Relaxed structures: Si8C5Ge3

In Si8C5Ge3 at 10 GPa, every Si atom was replaced by Sn or Pb. Each began in the structure of Si8C5Ge3, and the atoms and the lattice relaxed at 10 GPa within its symmetry.

Si8C5Ge3 (Pm), at 10 GPa, relaxed in PBEsol (GPAW):
{"group": "Pm", "cell": {"a": 6.439, "b": 2.882, "c": 11.012, "beta": 100.44}, "sites": [["C", "1a", 0.678, 0, 0.0748], ["C", "1a", 0.8698, 0, 0.6296], ["C", "1b", 0.0992, 0.5, 0.8548], ["C", "1b", 0.7727, 0.5, 0.5748], ["C", "1b", 0.9288, 0.5, 0.2983], ["Ge", "1a", 0.4267, 0, 0.3451], ["Ge", "1a", 0.6172, 0, 0.8909], ["Ge", "1b", 0.1487, 0.5, 0.0349], ["Si", "1a", 0.0725, 0, 0.3752], ["Si", "1a", 0.1508, 0, 0.5909], ["Si", "1a", 0.4263, 0, 0.1313], ["Si", "1a", 0.9299, 0, 0.8021], ["Si", "1b", 0.3332, 0.5, 0.7733], ["Si", "1b", 0.4782, 0.5, 0.5925], ["Si", "1b", 0.7267, 0.5, 0.4013], ["Si", "1b", 0.8413, 0.5, 0.1302]]}

Si8C5Ge3 (Pm), at 10 GPa, relaxed in LDA (CP2K):
{"group": "Pm", "cell": {"a": 6.355, "b": 2.865, "c": 10.899, "beta": 100.42}, "sites": [["C", "1a", 0.6795, 0, 0.0748], ["C", "1a", 0.8706, 0, 0.6292], ["C", "1b", 0.0978, 0.5, 0.8556], ["C", "1b", 0.7723, 0.5, 0.574], ["C", "1b", 0.9279, 0.5, 0.2995], ["Ge", "1a", 0.4262, 0, 0.3415], ["Ge", "1a", 0.6183, 0, 0.8917], ["Ge", "1b", 0.1485, 0.5, 0.0348], ["Si", "1a", 0.0735, 0, 0.3747], ["Si", "1a", 0.1525, 0, 0.5903], ["Si", "1a", 0.4252, 0, 0.1291], ["Si", "1a", 0.9298, 0, 0.8019], ["Si", "1b", 0.3346, 0.5, 0.7756], ["Si", "1b", 0.479, 0.5, 0.5954], ["Si", "1b", 0.7227, 0.5, 0.4007], ["Si", "1b", 0.8417, 0.5, 0.1311]]}

Sn8C5Ge3 (Pm), at 10 GPa, relaxed in r2SCAN (VASP):
{"group": "Pm", "cell": {"a": 8.358, "b": 3.135, "c": 10.961, "beta": 103.57}, "sites": [["C", "1a", 0.6557, 0, 0.033], ["C", "1a", 0.8803, 0, 0.6283], ["C", "1b", 0.0814, 0.5, 0.8967], ["C", "1b", 0.7914, 0.5, 0.5857], ["C", "1b", 0.9262, 0.5, 0.2963], ["Ge", "1a", 0.4495, 0, 0.3505], ["Ge", "1a", 0.6071, 0, 0.8489], ["Ge", "1b", 0.1351, 0.5, 0.0767], ["Sn", "1a", 0.1041, 0, 0.3363], ["Sn", "1a", 0.1388, 0, 0.6014], ["Sn", "1a", 0.432, 0, 0.102], ["Sn", "1a", 0.9175, 0, 0.8301], ["Sn", "1b", 0.3045, 0.5, 0.8304], ["Sn", "1b", 0.5245, 0.5, 0.6024], ["Sn", "1b", 0.7285, 0.5, 0.3826], ["Sn", "1b", 0.8232, 0.5, 0.0987]]}

Sn8C5Ge3 (Pm), at 10 GPa, relaxed in PBEsol (GPAW):
{"group": "Pm", "cell": {"a": 8.4, "b": 3.09, "c": 10.756, "beta": 103.93}, "sites": [["C", "1a", 0.6537, 0, 0.0331], ["C", "1a", 0.8731, 0, 0.6273], ["C", "1b", 0.0905, 0.5, 0.8987], ["C", "1b", 0.7891, 0.5, 0.5868], ["C", "1b", 0.926, 0.5, 0.2951], ["Ge", "1a", 0.4406, 0, 0.3561], ["Ge", "1a", 0.6082, 0, 0.8452], ["Ge", "1b", 0.1447, 0.5, 0.0846], ["Sn", "1a", 0.104, 0, 0.3321], ["Sn", "1a", 0.1307, 0, 0.5994], ["Sn", "1a", 0.4387, 0, 0.1056], ["Sn", "1a", 0.9218, 0, 0.8357], ["Sn", "1b", 0.308, 0.5, 0.8297], ["Sn", "1b", 0.5201, 0.5, 0.6002], ["Sn", "1b", 0.7254, 0.5, 0.3773], ["Sn", "1b", 0.8257, 0.5, 0.0931]]}

Sn8C5Ge3 (Pm), at 10 GPa, relaxed in LDA (CP2K):
{"group": "Pm", "cell": {"a": 8.193, "b": 3.086, "c": 10.819, "beta": 103.42}, "sites": [["C", "1a", 0.6565, 0, 0.0339], ["C", "1a", 0.8766, 0, 0.6282], ["C", "1b", 0.0837, 0.5, 0.896], ["C", "1b", 0.7927, 0.5, 0.585], ["C", "1b", 0.9259, 0.5, 0.2952], ["Ge", "1a", 0.4438, 0, 0.3513], ["Ge", "1a", 0.6098, 0, 0.8503], ["Ge", "1b", 0.1367, 0.5, 0.076], ["Sn", "1a", 0.1018, 0, 0.3376], ["Sn", "1a", 0.1384, 0, 0.6002], ["Sn", "1a", 0.4348, 0, 0.1056], ["Sn", "1a", 0.9208, 0, 0.8296], ["Sn", "1b", 0.3058, 0.5, 0.8279], ["Sn", "1b", 0.5215, 0.5, 0.6016], ["Sn", "1b", 0.7282, 0.5, 0.3824], ["Sn", "1b", 0.8229, 0.5, 0.0991]]}

Pb8C5Ge3 (Pm), at 10 GPa, relaxed in r2SCAN (VASP):
{"group": "Pm", "cell": {"a": 8.868, "b": 3.175, "c": 11.088, "beta": 102.46}, "sites": [["C", "1a", 0.6273, 0, 0.0184], ["C", "1a", 0.8489, 0, 0.6186], ["C", "1b", 0.0583, 0.5, 0.8983], ["C", "1b", 0.0589, 0.5, 0.4257], ["C", "1b", 0.772, 0.5, 0.5763], ["Ge", "1a", 0.4911, 0, 0.3486], ["Ge", "1a", 0.5881, 0, 0.8422], ["Ge", "1b", 0.1119, 0.5, 0.0736], ["Pb", "1a", 0.1044, 0, 0.5857], ["Pb", "1a", 0.1681, 0, 0.3153], ["Pb", "1a", 0.4122, 0, 0.0943], ["Pb", "1a", 0.8884, 0, 0.8283], ["Pb", "1b", 0.283, 0.5, 0.8303], ["Pb", "1b", 0.5031, 0.5, 0.5766], ["Pb", "1b", 0.7881, 0.5, 0.3686], ["Pb", "1b", 0.7961, 0.5, 0.0991]]}

Pb8C5Ge3 (Pm), at 10 GPa, relaxed in PBEsol (GPAW):
{"group": "Pm", "cell": {"a": 8.821, "b": 3.127, "c": 10.95, "beta": 102.65}, "sites": [["C", "1a", 0.6252, 0, 0.0183], ["C", "1a", 0.8408, 0, 0.6182], ["C", "1b", 0.0539, 0.5, 0.4256], ["C", "1b", 0.0666, 0.5, 0.8951], ["C", "1b", 0.7692, 0.5, 0.5775], ["Ge", "1a", 0.4909, 0, 0.3514], ["Ge", "1a", 0.5887, 0, 0.838], ["Ge", "1b", 0.1197, 0.5, 0.0753], ["Pb", "1a", 0.0992, 0, 0.5874], ["Pb", "1a", 0.1672, 0, 0.3165], ["Pb", "1a", 0.4138, 0, 0.096], ["Pb", "1a", 0.8918, 0, 0.8316], ["Pb", "1b", 0.2891, 0.5, 0.8277], ["Pb", "1b", 0.4977, 0.5, 0.58], ["Pb", "1b", 0.7855, 0.5, 0.3656], ["Pb", "1b", 0.8008, 0.5, 0.0958]]}

Pb8C5Ge3 (Pm), at 10 GPa, relaxed in LDA (CP2K):
{"group": "Pm", "cell": {"a": 8.642, "b": 3.107, "c": 10.849, "beta": 102.29}, "sites": [["C", "1a", 0.626, 0, 0.018], ["C", "1a", 0.8477, 0, 0.6175], ["C", "1b", 0.0556, 0.5, 0.8987], ["C", "1b", 0.0626, 0.5, 0.4272], ["C", "1b", 0.7742, 0.5, 0.576], ["Ge", "1a", 0.4918, 0, 0.3473], ["Ge", "1a", 0.5902, 0, 0.8405], ["Ge", "1b", 0.1038, 0.5, 0.0761], ["Pb", "1a", 0.1067, 0, 0.5872], ["Pb", "1a", 0.1708, 0, 0.3173], ["Pb", "1a", 0.4106, 0, 0.0933], ["Pb", "1a", 0.8902, 0, 0.8263], ["Pb", "1b", 0.2813, 0.5, 0.8311], ["Pb", "1b", 0.5029, 0.5, 0.5765], ["Pb", "1b", 0.7908, 0.5, 0.1001], ["Pb", "1b", 0.7947, 0.5, 0.367]]}
